Relaxed structures: Ba2CuS3

In Ba2CuS3, every Ba atom was replaced by Ca, Sr or Pb. Each began in the structure of Ba2CuS3, and the atoms and the lattice relaxed within its symmetry.

Ba2CuS3 (Immm), relaxed in LDA (Quantum ESPRESSO):
{"group": "Immm", "cell": {"a": 4.272, "b": 4.706, "c": 14.978}, "sites": [["Ba", "4i", 0, 0, 0.3544], ["Cu", "2a", 0, 0, 0], ["S", "2d", 0, 0.5, 0], ["S", "4i", 0, 0, 0.1495]]}

Ba2CuS3 (Immm), relaxed in r2SCAN+SOC (our DFT code):
{"group": "Immm", "cell": {"a": 4.361, "b": 4.823, "c": 15.374}, "sites": [["Ba", "4i", 0, 0, 0.3549], ["Cu", "2a", 0, 0, 0], ["S", "2d", 0, 0.5, 0], ["S", "4i", 0, 0, 0.1491]]}

Ba2CuS3 (Immm), relaxed in MS-B86bl (VASP):
{"group": "Immm", "cell": {"a": 4.389, "b": 4.863, "c": 15.453}, "sites": [["Ba", "4i", 0, 0, 0.3556], ["Cu", "2a", 0, 0, 0], ["S", "2d", 0, 0.5, 0], ["S", "4i", 0, 0, 0.1487]]}

Ba2CuS3 (Immm), relaxed in HSE12 (our DFT code):
{"group": "Immm", "cell": {"a": 4.338, "b": 4.819, "c": 15.388}, "sites": [["Ba", "4i", 0, 0, 0.3548], ["Cu", "2a", 0, 0, 0], ["S", "2d", 0, 0.5, 0], ["S", "4i", 0, 0, 0.1492]]}

Ca2CuS3 (Immm), relaxed in r2SCAN (our DFT code):
{"group": "Immm", "cell": {"a": 3.816, "b": 4.538, "c": 14.501}, "sites": [["Ca", "4i", 0, 0, 0.3531], ["Cu", "2a", 0, 0, 0], ["S", "2d", 0, 0.5, 0], ["S", "4i", 0, 0, 0.1583]]}

Ca2CuS3 (Immm), relaxed in PBEsol (our DFT code):
{"group": "Immm", "cell": {"a": 3.77, "b": 4.501, "c": 14.31}, "sites": [["Ca", "4i", 0, 0, 0.3531], ["Cu", "2a", 0, 0, 0], ["S", "2d", 0, 0.5, 0], ["S", "4i", 0, 0, 0.1584]]}

Ca2CuS3 (Immm), relaxed in r2SCAN+SOC (our DFT code):
{"group": "Immm", "cell": {"a": 3.816, "b": 4.538, "c": 14.501}, "sites": [["Ca", "4i", 0, 0, 0.3531], ["Cu", "2a", 0, 0, 0], ["S", "2d", 0, 0.5, 0], ["S", "4i", 0, 0, 0.1583]]}

Ca2CuS3 (Immm), relaxed in HSE06 (our DFT code):
{"group": "Immm", "cell": {"a": 3.819, "b": 4.551, "c": 14.519}, "sites": [["Ca", "4i", 0, 0, 0.3529], ["Cu", "2a", 0, 0, 0], ["S", "2d", 0, 0.5, 0], ["S", "4i", 0, 0, 0.1581]]}

Ca2CuS3 (Immm), relaxed in HSE12 (our DFT code):
{"group": "Immm", "cell": {"a": 3.816, "b": 4.548, "c": 14.514}, "sites": [["Ca", "4i", 0, 0, 0.3528], ["Cu", "2a", 0, 0, 0], ["S", "2d", 0, 0.5, 0], ["S", "4i", 0, 0, 0.158]]}

Sr2CuS3 (Immm), relaxed in r2SCAN+SOC (our DFT code):
{"group": "Immm", "cell": {"a": 4.066, "b": 4.664, "c": 14.952}, "sites": [["Cu", "2a", 0, 0, 0], ["S", "2d", 0, 0.5, 0], ["S", "4i", 0, 0, 0.1541], ["Sr", "4i", 0, 0, 0.354]]}

Sr2CuS3 (Immm), relaxed in HSE06 (our DFT code):
{"group": "Immm", "cell": {"a": 4.06, "b": 4.671, "c": 14.961}, "sites": [["Cu", "2a", 0, 0, 0], ["S", "2d", 0, 0.5, 0], ["S", "4i", 0, 0, 0.154], ["Sr", "4i", 0, 0, 0.3539]]}

Sr2CuS3 (Immm), relaxed in HSE12 (our DFT code):
{"group": "Immm", "cell": {"a": 4.053, "b": 4.667, "c": 14.953}, "sites": [["Cu", "2a", 0, 0, 0], ["S", "2d", 0, 0.5, 0], ["S", "4i", 0, 0, 0.154], ["Sr", "4i", 0, 0, 0.3538]]}

Pb2CuS3 (Immm), relaxed in PBEsol (our DFT code):
{"group": "Immm", "cell": {"a": 3.903, "b": 4.602, "c": 14.833}, "sites": [["Cu", "2a", 0, 0, 0], ["Pb", "4i", 0, 0, 0.3512], ["S", "2d", 0, 0.5, 0], ["S", "4i", 0, 0, 0.1529]]}

Pb2CuS3 (Immm), relaxed in LDA (Quantum ESPRESSO):
{"group": "Immm", "cell": {"a": 3.847, "b": 4.558, "c": 14.678}, "sites": [["Cu", "2a", 0, 0, 0], ["Pb", "4i", 0, 0, 0.351], ["S", "2d", 0, 0.5, 0], ["S", "4i", 0, 0, 0.1532]]}

Pb2CuS3 (Immm), relaxed in r2SCAN+SOC (our DFT code):
{"group": "Immm", "cell": {"a": 3.95, "b": 4.651, "c": 15.01}, "sites": [["Cu", "2a", 0, 0, 0], ["Pb", "4i", 0, 0, 0.3515], ["S", "2d", 0, 0.5, 0], ["S", "4i", 0, 0, 0.1525]]}

Pb2CuS3 (Immm), relaxed in MS-B86bl (VASP):
{"group": "Immm", "cell": {"a": 3.979, "b": 4.669, "c": 15.066}, "sites": [["Cu", "2a", 0, 0, 0], ["Pb", "4i", 0, 0, 0.3521], ["S", "2d", 0, 0.5, 0], ["S", "4i", 0, 0, 0.1523]]}

Pb2CuS3 (Immm), relaxed in HSE06 (our DFT code):
{"group": "Immm", "cell": {"a": 3.966, "b": 4.648, "c": 15.011}, "sites": [["Cu", "2a", 0, 0, 0], ["Pb", "4i", 0, 0, 0.3518], ["S", "2d", 0, 0.5, 0], ["S", "4i", 0, 0, 0.1529]]}

Pb2CuS3 (Immm), relaxed in HSE12 (our DFT code):
{"group": "Immm", "cell": {"a": 3.961, "b": 4.644, "c": 14.997}, "sites": [["Cu", "2a", 0, 0, 0], ["Pb", "4i", 0, 0, 0.3517], ["S", "2d", 0, 0.5, 0], ["S", "4i", 0, 0, 0.153]]}

Sr2CuS3 (Immm), held on the lattice of Ba2CuS3, relaxed in r2SCAN (our DFT code):
{"group": "Immm", "cell": {"a": 4.361, "b": 4.823, "c": 15.374}, "sites": [["Cu", "2a", 0, 0, 0], ["S", "2d", 0, 0.5, 0], ["S", "4i", 0, 0, 0.1519], ["Sr", "4i", 0, 0, 0.3558]]}

Sr2CuS3 (Immm), held on the lattice of Ba2CuS3, relaxed in PBEsol (our DFT code):
{"group": "Immm", "cell": {"a": 4.299, "b": 4.752, "c": 15.119}, "sites": [["Cu", "2a", 0, 0, 0], ["S", "2d", 0, 0.5, 0], ["S", "4i", 0, 0, 0.1521], ["Sr", "4i", 0, 0, 0.3556]]}

Sr2CuS3 (Immm), held on the lattice of Ba2CuS3, relaxed in r2SCAN+SOC (our DFT code):
{"group": "Immm", "cell": {"a": 4.361, "b": 4.823, "c": 15.373}, "sites": [["Cu", "2a", 0, 0, 0], ["S", "2d", 0, 0.5, 0], ["S", "4i", 0, 0, 0.1519], ["Sr", "4i", 0, 0, 0.3558]]}

Sr2CuS3 (Immm), held on the lattice of Ba2CuS3, relaxed in HSE06 (our DFT code):
{"group": "Immm", "cell": {"a": 4.343, "b": 4.822, "c": 15.391}, "sites": [["Cu", "2a", 0, 0, 0], ["S", "2d", 0, 0.5, 0], ["S", "4i", 0, 0, 0.1518], ["Sr", "4i", 0, 0, 0.3557]]}

Sr2CuS3 (Immm), held on the lattice of Ba2CuS3, relaxed in HSE12 (our DFT code):
{"group": "Immm", "cell": {"a": 4.338, "b": 4.819, "c": 15.387}, "sites": [["Cu", "2a", 0, 0, 0], ["S", "2d", 0, 0.5, 0], ["S", "4i", 0, 0, 0.1517], ["Sr", "4i", 0, 0, 0.3556]]}
